Relaxed structures: VMnAl2

Films of VMnAl2 with (110) faces were cut to different thicknesses. Each has the bulk's composition, and bare surfaces. The in-plane lattice was held at the bulk's, and all atoms relaxed.

VMnAl2 (F-43m), relaxed in PBEsol:
{"group": "F-43m", "cell": {"a": 5.863}, "sites": [["Al", "4b", 0, 0, 0.5], ["Al", "4d", 0.25, 0.25, 0.75], ["Mn", "4c", 0.25, 0.25, 0.25], ["V", "4a", 0, 0, 0]]}

VMnAl2 (F-43m), relaxed in r2SCAN+rVV10:
{"group": "F-43m", "cell": {"a": 5.867}, "sites": [["Al", "4b", 0, 0, 0.5], ["Al", "4d", 0.25, 0.25, 0.75], ["Mn", "4c", 0.25, 0.25, 0.25], ["V", "4a", 0, 0, 0]]}

The (110) surface of VMnAl2 (F-43m), 4.1 Å film, spin-polarized, relaxed in r2SCAN (doubtful):
8
Lattice="5.8774 0 0 0 4.1559 0 0 0 15.0734" pbc="T T F"
Al 1.574 0 5.987
Mn 4.258 0 6.078
Al 0.025 2.078 6.522
V 2.959 2.078 6.796
V 0.021 0 8.278
Al 2.963 0 8.551
Mn 1.32 2.078 8.995
Al 4.513 2.078 9.086

The (110) surface of VMnAl2 (F-43m), 4.1 Å film, spin-polarized, relaxed in PBEsol:
8
Lattice="5.8631 0 0 0 4.1458 0 0 0 15.0734" pbc="T T F"
Al 1.501 0 6.236
Al 5.776 2.073 6.407
Mn 4.417 0 6.704
V 2.963 2.073 6.661
V 0.032 0 8.413
Mn 1.486 2.073 8.369
Al 2.845 0 8.667
Al 4.432 2.073 8.837

The (110) surface of VMnAl2 (F-43m), 4.1 Å film, spin-polarized, relaxed in r2SCAN+rVV10 (doubtful):
8
Lattice="5.867 0 0 0 4.1486 0 0 0 15.0734" pbc="T T F"
Al 1.576 0 5.982
Mn 4.246 0 6.057
Al 0.025 2.074 6.532
V 2.953 2.074 6.803
V 0.019 0 8.27
Al 2.959 0 8.541
Mn 1.313 2.074 9.017
Al 4.509 2.074 9.092

The (110) surface of VMnAl2 (F-43m), 8.3 Å film, spin-polarized, relaxed in r2SCAN (doubtful):
16
Lattice="5.8774 0 0 0 4.1559 0 0 0 19.2201" pbc="T T F"
Al 1.493 0 6.119
Al 0.017 2.078 6.345
Mn 4.358 0 6.443
V 2.951 2.078 6.375
V 0.05 0 8.471
Al 2.88 0 8.5
Al 4.402 2.078 8.536
Mn 1.481 2.078 8.6
Mn 4.42 0 10.62
Al 1.463 0 10.684
V 2.988 2.078 10.749
Al 5.819 2.078 10.72
V 0.012 0 12.845
Mn 1.419 2.078 12.777
Al 2.956 0 12.875
Al 4.432 2.078 13.101

The (110) surface of VMnAl2 (F-43m), 8.3 Å film, spin-polarized, relaxed in PBEsol (doubtful):
16
Lattice="5.8631 0 0 0 4.1458 0 0 0 19.2201" pbc="T T F"
Al 1.457 0 6.182
Al 5.826 2.073 6.419
Mn 4.393 0 6.642
V 2.899 2.073 6.649
V 0.043 0 8.507
Al 2.887 0 8.532
Mn 1.526 2.073 8.588
Al 4.422 2.073 8.608
Al 1.49 0 10.612
Mn 4.458 0 10.632
V 2.974 2.073 10.713
Al 5.818 2.073 10.688
V 5.83 0 12.571
Mn 1.462 2.073 12.578
Al 2.895 0 12.801
Al 4.388 2.073 13.038

The (110) surface of VMnAl2 (F-43m), 8.3 Å film, spin-polarized, relaxed in r2SCAN+rVV10 (doubtful):
16
Lattice="5.867 0 0 0 4.1486 0 0 0 19.2201" pbc="T T F"
Al 1.49 0 6.119
Al 0.015 2.074 6.35
V 2.945 2.074 6.387
Mn 4.351 0 6.451
V 0.051 0 8.473
Al 2.874 0 8.501
Al 4.395 2.074 8.541
Mn 1.48 2.074 8.603
Mn 4.413 0 10.617
Al 1.462 0 10.679
V 2.984 2.074 10.747
Al 5.808 2.074 10.719
V 0.012 0 12.833
Mn 1.417 2.074 12.769
Al 2.949 0 12.87
Al 4.423 2.074 13.101

The (110) surface of VMnAl2 (F-43m), 12.4 Å film, spin-polarized, relaxed in r2SCAN (doubtful):
24
Lattice="5.8774 0 0 0 4.1559 0 0 0 23.3668" pbc="T T F"
Al 1.499 0 6.062
Al 0.018 2.078 6.235
V 2.957 2.078 6.248
Mn 4.364 0 6.357
V 0.046 0 8.378
Al 2.889 0 8.431
Al 4.41 2.078 8.426
Mn 1.467 2.078 8.488
Al 1.458 0 10.584
Mn 4.4 0 10.589
V 2.961 2.078 10.603
Al 5.857 2.078 10.623
Al 2.918 0 12.743
V 0.022 0 12.764
Mn 1.461 2.078 12.778
Al 4.397 2.078 12.783
Al 1.471 0 14.941
Mn 4.405 0 14.879
Al 5.828 2.078 14.936
V 2.985 2.078 14.989
Mn 1.425 2.078 17.01
V 0.018 0 17.119
Al 2.957 0 17.132
Al 4.438 2.078 17.305

The (110) surface of VMnAl2 (F-43m), 12.4 Å film, spin-polarized, relaxed in PBEsol:
24
Lattice="5.8631 0 0 0 4.1458 0 0 0 23.3668" pbc="T T F"
Al 1.456 0 6.206
Al 5.813 2.073 6.407
V 2.913 2.073 6.642
Mn 4.387 0 6.651
V 0.041 0 8.527
Al 2.88 0 8.542
Mn 1.506 2.073 8.585
Al 4.426 2.073 8.603
Al 1.467 0 10.635
Mn 4.415 0 10.645
Al 0.014 2.073 10.66
V 2.93 2.073 10.666
Al 2.945 0 12.706
V 5.861 0 12.701
Mn 1.483 2.073 12.722
Al 4.399 2.073 12.732
Al 1.495 0 14.764
Mn 4.438 0 14.781
V 2.973 2.073 14.84
Al 5.811 2.073 14.825
V 5.844 0 16.724
Mn 1.455 2.073 16.716
Al 2.882 0 16.96
Al 4.387 2.073 17.16

The (110) surface of VMnAl2 (F-43m), 12.4 Å film, spin-polarized, relaxed in r2SCAN+rVV10 (doubtful):
24
Lattice="5.867 0 0 0 4.1486 0 0 0 23.3668" pbc="T T F"
Al 1.497 0 6.074
Al 0.017 2.074 6.245
V 2.952 2.074 6.265
Mn 4.356 0 6.377
V 0.047 0 8.39
Al 2.883 0 8.443
Al 4.403 2.074 8.435
Mn 1.464 2.074 8.495
Al 1.456 0 10.59
Mn 4.392 0 10.594
V 2.955 2.074 10.606
Al 5.847 2.074 10.624
Al 2.913 0 12.743
V 0.021 0 12.761
Mn 1.458 2.074 12.773
Al 4.39 2.074 12.777
Al 1.469 0 14.932
Mn 4.398 0 14.871
Al 5.817 2.074 14.924
V 2.98 2.074 14.977
Mn 1.423 2.074 16.99
V 0.019 0 17.102
Al 2.95 0 17.121
Al 4.43 2.074 17.293

The (110) surface of VMnAl2 (F-43m), 16.6 Å film, spin-polarized, relaxed in r2SCAN (doubtful):
32
Lattice="5.8774 0 0 0 4.1559 0 0 0 27.5136" pbc="T T F"
Al 1.505 0 5.979
Al 0.022 2.078 6.142
V 2.964 2.078 6.162
Mn 4.369 0 6.276
V 0.052 0 8.293
Al 4.413 2.078 8.336
Al 2.893 0 8.35
Mn 1.469 2.078 8.399
Al 1.459 0 10.507
Mn 4.396 0 10.51
V 2.959 2.078 10.508
Al 5.856 2.078 10.527
V 0.013 0 12.67
Al 2.922 0 12.667
Mn 1.446 2.078 12.683
Al 4.403 2.078 12.685
Al 1.464 0 14.828
Mn 4.385 0 14.831
V 2.952 2.078 14.843
Al 5.861 2.078 14.847
V 0.02 0 17.005
Al 2.917 0 16.987
Mn 1.457 2.078 17.004
Al 4.398 2.078 17.006
Mn 4.408 0 19.115
Al 1.474 0 19.178
V 2.991 2.078 19.22
Al 5.831 2.078 19.163
Mn 1.43 2.078 21.237
V 0.025 0 21.352
Al 2.961 0 21.371
Al 4.444 2.078 21.535

The (110) surface of VMnAl2 (F-43m), 16.6 Å film, spin-polarized, relaxed in PBEsol (doubtful):
32
Lattice="5.8631 0 0 0 4.1458 0 0 0 27.5136" pbc="T T F"
Al 1.455 0 6.207
Al 5.812 2.073 6.405
V 2.915 2.073 6.642
Mn 4.382 0 6.651
V 0.04 0 8.53
Al 2.878 0 8.543
Mn 1.502 2.073 8.586
Al 4.427 2.073 8.599
Al 1.465 0 10.637
Mn 4.409 0 10.647
Al 0.01 2.073 10.656
V 2.932 2.073 10.664
V 0.002 0 12.714
Al 2.939 0 12.712
Mn 1.473 2.073 12.722
Al 4.403 2.073 12.729
Al 1.471 0 14.785
Mn 4.404 0 14.791
Al 0.007 2.073 14.801
V 2.933 2.073 14.799
V 0 0 16.85
Al 2.941 0 16.858
Mn 1.478 2.073 16.867
Al 4.397 2.073 16.877
Al 1.495 0 18.914
Mn 4.433 0 18.928
V 2.971 2.073 18.983
Al 5.809 2.073 18.971
V 5.847 0 20.871
Mn 1.45 2.073 20.863
Al 2.881 0 21.109
Al 4.386 2.073 21.306

The (110) surface of VMnAl2 (F-43m), 16.6 Å film, spin-polarized, relaxed in r2SCAN+rVV10 (doubtful):
32
Lattice="5.867 0 0 0 4.1486 0 0 0 27.5136" pbc="T T F"
Al 1.5 0 5.993
Al 0.019 2.074 6.158
V 2.958 2.074 6.188
Mn 4.36 0 6.3
V 0.053 0 8.31
Al 2.886 0 8.365
Mn 1.466 2.074 8.413
Al 4.406 2.074 8.352
Al 1.458 0 10.518
Mn 4.389 0 10.519
V 2.954 2.074 10.519
Al 5.847 2.074 10.535
V 0.013 0 12.674
Al 2.918 0 12.671
Mn 1.445 2.074 12.685
Al 4.397 2.074 12.688
Al 1.463 0 14.826
Mn 4.378 0 14.828
V 2.947 2.074 14.839
Al 5.852 2.074 14.843
V 0.02 0 16.995
Al 2.913 0 16.979
Mn 1.455 2.074 16.995
Al 4.391 2.074 16.996
Mn 4.4 0 19.1
Al 5.82 2.074 19.148
Al 1.473 0 19.161
V 2.986 2.074 19.203
Mn 1.427 2.074 21.213
V 0.024 0 21.325
Al 2.953 0 21.355
Al 4.434 2.074 21.52
